Relaxed structures: Sr2SBr2

In Sr2SBr2, every Br atom was replaced by Cl or I. Each began in the structure of Sr2SBr2, and the atoms and the lattice relaxed within its symmetry.

Sr2SBr2 (R-3m), relaxed in rVV10 (our DFT code):
{"group": "R-3m", "cell": {"a": 4.396, "c": 29.193}, "sites": [["Br", "6c", 0, 0, 0.2173], ["S", "3a", 0, 0, 0], ["Sr", "6c", 0, 0, 0.3921]]}

Sr2SBr2 (R-3m), relaxed in r2SCAN+D3(BJ) (our DFT code):
{"group": "R-3m", "cell": {"a": 4.378, "c": 29.409}, "sites": [["Br", "6c", 0, 0, 0.2194], ["S", "3a", 0, 0, 0], ["Sr", "6c", 0, 0, 0.3913]]}

Sr2SBr2 (R-3m), relaxed in optB86b-vdW (VASP):
{"group": "R-3m", "cell": {"a": 4.369, "c": 29.32}, "sites": [["Br", "6c", 0, 0, 0.2186], ["S", "3a", 0, 0, 0], ["Sr", "6c", 0, 0, 0.3914]]}

Sr2SBr2 (R-3m), relaxed in vdW-DF3-opt2 (Quantum ESPRESSO):
{"group": "R-3m", "cell": {"a": 4.363, "c": 29.254}, "sites": [["Br", "6c", 0, 0, 0.2186], ["S", "3a", 0, 0, 0], ["Sr", "6c", 0, 0, 0.3914]]}

Sr2SBr2 (R-3m), relaxed in vdW-DF-cx (SIESTA):
{"group": "R-3m", "cell": {"a": 4.377, "c": 29.347}, "sites": [["Br", "6c", 0, 0, 0.2188], ["S", "3a", 0, 0, 0], ["Sr", "6c", 0, 0, 0.3914]]}

Sr2SCl2 (R-3m), relaxed in rVV10 (our DFT code):
{"group": "R-3m", "cell": {"a": 4.345, "c": 27.2}, "sites": [["Cl", "6c", 0, 0, 0.2167], ["S", "3a", 0, 0, 0], ["Sr", "6c", 0, 0, 0.397]]}

Sr2SCl2 (R-3m), relaxed in r2SCAN+D3(BJ) (our DFT code):
{"group": "R-3m", "cell": {"a": 4.326, "c": 27.5}, "sites": [["Cl", "6c", 0, 0, 0.2188], ["S", "3a", 0, 0, 0], ["Sr", "6c", 0, 0, 0.396]]}

Sr2SCl2 (R-3m), relaxed in vdW-DF3-opt2 (Quantum ESPRESSO):
{"group": "R-3m", "cell": {"a": 4.313, "c": 27.304}, "sites": [["Cl", "6c", 0, 0, 0.2179], ["S", "3a", 0, 0, 0], ["Sr", "6c", 0, 0, 0.3963]]}

Sr2SCl2 (R-3m), relaxed in r2SCAN+rVV10 (VASP):
{"group": "R-3m", "cell": {"a": 4.328, "c": 27.351}, "sites": [["Cl", "6c", 0, 0, 0.218], ["S", "3a", 0, 0, 0], ["Sr", "6c", 0, 0, 0.3964]]}

Sr2SCl2 (R-3m), relaxed in vdW-DF-cx (SIESTA):
{"group": "R-3m", "cell": {"a": 4.334, "c": 27.431}, "sites": [["Cl", "6c", 0, 0, 0.2185], ["S", "3a", 0, 0, 0], ["Sr", "6c", 0, 0, 0.3961]]}

Sr2SI2 (R-3m), relaxed in optB86b-vdW (VASP):
{"group": "R-3m", "cell": {"a": 4.448, "c": 31.937}, "sites": [["I", "6c", 0, 0, 0.2195], ["S", "3a", 0, 0, 0], ["Sr", "6c", 0, 0, 0.3857]]}

Sr2SI2 (R-3m), relaxed in vdW-DF3-opt2 (Quantum ESPRESSO):
{"group": "R-3m", "cell": {"a": 4.445, "c": 31.876}, "sites": [["I", "6c", 0, 0, 0.2196], ["S", "3a", 0, 0, 0], ["Sr", "6c", 0, 0, 0.3857]]}

Sr2SI2 (R-3m), relaxed in r2SCAN+rVV10 (VASP):
{"group": "R-3m", "cell": {"a": 4.466, "c": 32.048}, "sites": [["I", "6c", 0, 0, 0.2199], ["S", "3a", 0, 0, 0], ["Sr", "6c", 0, 0, 0.3857]]}

Sr2SI2 (R-3m), relaxed in vdW-DF-cx (SIESTA):
{"group": "R-3m", "cell": {"a": 4.448, "c": 31.816}, "sites": [["I", "6c", 0, 0, 0.219], ["S", "3a", 0, 0, 0], ["Sr", "6c", 0, 0, 0.386]]}

Sr2SCl2 (R-3m), held on the lattice of Sr2SBr2, relaxed in HSE06+D3 (VASP) (doubtful: two programs disagree under rVV10):
{"group": "R-3m", "cell": {"a": 4.391, "c": 29.772}, "sites": [["Cl", "6c", 0, 0, 0.2282], ["S", "3a", 0, 0, 0], ["Sr", "6c", 0, 0, 0.3911]]}

Sr2SCl2 (R-3m), held on the lattice of Sr2SBr2, relaxed in rVV10 (our DFT code) (doubtful: two programs disagree under rVV10):
{"group": "R-3m", "cell": {"a": 4.396, "c": 29.197}, "sites": [["Cl", "6c", 0, 0, 0.2246], ["S", "3a", 0, 0, 0], ["Sr", "6c", 0, 0, 0.3929]]}

Sr2SCl2 (R-3m), held on the lattice of Sr2SBr2, relaxed in r2SCAN+D3(BJ) (our DFT code) (doubtful: two programs disagree under rVV10):
{"group": "R-3m", "cell": {"a": 4.379, "c": 29.414}, "sites": [["Cl", "6c", 0, 0, 0.2266], ["S", "3a", 0, 0, 0], ["Sr", "6c", 0, 0, 0.3919]]}

Sr2SCl2 (R-3m), held on the lattice of Sr2SBr2, relaxed in vdW-DF3-opt2 (Quantum ESPRESSO):
{"group": "R-3m", "cell": {"a": 4.363, "c": 29.255}, "sites": [["Cl", "6c", 0, 0, 0.2257], ["S", "3a", 0, 0, 0], ["Sr", "6c", 0, 0, 0.3922]]}

Sr2SCl2 (R-3m), held on the lattice of Sr2SBr2, relaxed in r2SCAN+rVV10 (VASP):
{"group": "R-3m", "cell": {"a": 4.382, "c": 29.314}, "sites": [["Cl", "6c", 0, 0, 0.226], ["S", "3a", 0, 0, 0], ["Sr", "6c", 0, 0, 0.3922]]}

Sr2SCl2 (R-3m), held on the lattice of Sr2SBr2, relaxed in vdW-DF-cx (SIESTA):
{"group": "R-3m", "cell": {"a": 4.377, "c": 29.342}, "sites": [["Cl", "6c", 0, 0, 0.226], ["S", "3a", 0, 0, 0], ["Sr", "6c", 0, 0, 0.3921]]}
